Monoclinic EuPtGa4 from first principles

The starting structure is that of LuNiGa4 (Cmcm), with Lu replaced by Eu, and Ni replaced by Pt.

VASP relaxed the atoms and the lattice in PBE+U, with PBE PAW potentials (Ga_d, Eu, Pt), a 520 eV cutoff, Gaussian smearing of 0.1 eV, U = 6 eV on Eu f and 4×3×3 k-points along the computed cell's own vectors. The spins are collinear and spin–orbit coupling is left out, so no moment has an orbital part. An atom's moment is the part within a sphere round it, so the atoms' moments needn't add up to the cell's. In a test, a search of spin orders like the one below ended with antiparallel spins for three in four known antiferromagnets, and with parallel ones for seven in eight ferromagnets.

Computing times, on virtual CPUs of a shared server
Method | k-points | Work | Runs | Total CPU time
PBE+U (VASP) | 4×3×3 | 1 cell of 24 atoms, relaxed | 12 | 39 h
A total includes any relaxation, mostly from another method's geometry, and further runs for band edges, spin states, other properties or references, whose cells and meshes can differ.

The relaxed crystal lies within 0.1 Å of the higher symmetry Cmcm. In a test of crystals so near a higher symmetry, about one in twenty had stopped over 1 meV per atom short of its minimum. The PBE+U formation energy is against the pure elements, each relaxed by the same method, and has no fitted corrections. In a test on known compounds, such values lay typically 0.05 eV per atom from measured enthalpies, and over 0.18 in one case of ten. It doesn't show whether the crystal is stable against other compounds.

The crystal is monoclinic (P21/m). Its 24-atom cell in fractional coordinates:
a, b, c = 6.707, 8.36, 8.764 Å; α, β, γ = 74.63°, 90°, 90°
Ga 0.5 0 0.25
Ga 0 0 0.25
Ga 0.25 0.1288 0.4684
Ga 0.75 0.8712 0.0316
Ga 0.451 0.3623 0.1602
Ga 0.549 0.6377 0.3398
Ga 0.049 0.3623 0.1602
Ga 0.951 0.6377 0.3398
Ga 0.5 0 0.75
Ga 0 0 0.75
Ga 0.25 0.1288 0.9684
Ga 0.75 0.8712 0.5316
Ga 0.451 0.3623 0.6602
Ga 0.549 0.6377 0.8398
Ga 0.049 0.3623 0.6602
Ga 0.951 0.6377 0.8398
Eu 0.25 0.757 0.0595
Eu 0.75 0.243 0.4405
Eu 0.25 0.757 0.5595
Eu 0.75 0.243 0.9405
Pt 0.25 0.4387 0.3906
Pt 0.75 0.5613 0.1094
Pt 0.25 0.4387 0.8906
Pt 0.75 0.5613 0.6094

Spin moments in μB, in the same order of atoms:
PBE+U: 0.00 0.00 0.00 0.00 0.00 0.00 0.00 0.00 0.00 0.00 0.00 0.00 0.00 0.00 0.00 0.00 6.70 6.70 −6.70 −6.70 0.00 0.00 0.00 0.00

Property | Method and value
Net spin moment of the 24-atom cell | PBE+U gives 0.00 μB
Formation energy | PBE+U gives −0.588 eV/atom
Volume | PBE+U gives 19.74 Å³ per atom

In PBE+U the state given has antiparallel spins that cancel, and no gap or one of under 0.1 eV. Its spins started with sizes of 7 μB on Eu. The cell was doubled to hold this order. The crystal was first relaxed from a start with parallel spins, and two other patterns of signs were then tried at that geometry. The lower lay 2 meV per atom of Eu below the first state, so it was relaxed in its turn and is the one given. The first had parallel spins, with a net moment of 28.00 μB for this cell. So small a difference leaves the true order open. The relaxation kept the symmetry of the atoms and their starting spins. Any distortions of under 0.02 Å were then averaged out. The crystal started in the space group Cmcm and ended in P21/m. That change may belong to this one state at 0 K, and need not be seen in a sample.